Crystal record: In2Al5Sb7 (R3m)

In2Al5Sb7 was derived from In2Al5P7 (R3m; itself made from AlP by substitution) by replacing P by Sb.

Our DFT code relaxed the cell in r2SCAN, with our DFT code's soft PAW datasets, plane waves to 500 eV, Gaussian smearing of 0.02 eV. That geometry also served for the hybrid HSE06 (our DFT code).

Computing times, on virtual CPUs of a shared AMD EPYC server
Method | k-points | One run
r2SCAN (our DFT code) | 7×7×7 | 2 min on 2 CPUs
r2SCAN+D4 (our DFT code) | 7×7×7 | 60 s on 2 CPUs
HSE06 (our DFT code) | 4×4×4 | 45 s on 6 CPUs
Hartree-Fock (our DFT code) | 4×4×4 | 2.7 min on 6 CPUs
One run is the wall time to compute the 14-atom cell from scratch, at fixed geometry with those k-points, plus any analysis of its bands, orbitals and charges, which differs between methods.

Spin-orbit coupling is left out of the properties listed below, though the crystal holds Sb. For the thermal conductivity, force constants were fitted to randomly displaced supercells, with k-meshes of their own, for the phonons' Boltzmann equation with three-phonon, four-phonon and isotope scattering. The crystal is perfect, ordered and at its 0 K volume, and conduction and scattering by electrons are left out. With r2SCAN or PBEsol, half of about 90 measured crystals came within a fifth and nine in ten within a factor of 2, not counting the softest and most anharmonic, for which no value is given. A random alloy can conduct several times less than an ordered one, and tens of times less if its masses differ widely. A learned potential lacks long-range dipole forces, and is typically 10 to 25% from DFT.

The crystal is trigonal (R3m). Its primitive cell in extended XYZ format, in Å:
14
Lattice="-2.2209 3.8467 0 2.2209 3.8467 0 -2.2209 -1.2822 -25.4157" pbc="T T T"
Al 0 2.564 -25.326
Al 0 5.129 -7.313
Al -2.221 3.847 -10.85
Al -2.221 1.282 -18.253
Al -2.221 3.847 -21.786
Sb 0 2.564 -0.759
Sb 0 5.129 -4.651
Sb -2.221 3.847 -8.169
Sb 0 2.564 -11.698
Sb -2.221 1.282 -15.591
Sb -2.221 3.847 -19.108
Sb 0 2.564 -22.646
In 0 2.564 -3.587
In 0 2.564 -14.527

At 0 K, r2SCAN finds no imaginary vibration at the zone centre, though PBEsol in our DFT code finds a vibration that is very soft or unstable.

Method | Band gap (eV) | Formation energy (eV/atom) | Volume per atom (Å³) | Mean lattice thermal conductivity at 300 K (W/(m K))
r2SCAN | 1.16 | −0.248 | 31.02 | 17.5
HSE06 | 1.42 | n/a | n/a | n/a

In r2SCAN the valence edge is mainly Sb p; the conduction edge is mainly Al s and Sb s. Hartree-Fock typically makes a semiconductor's gap 5.9 eV too wide. Hartree-Fock in our DFT code disagrees on the band gap, giving 6.32 eV. GAM in the program VASP disagrees on the formation energy, giving 0.273 eV/atom.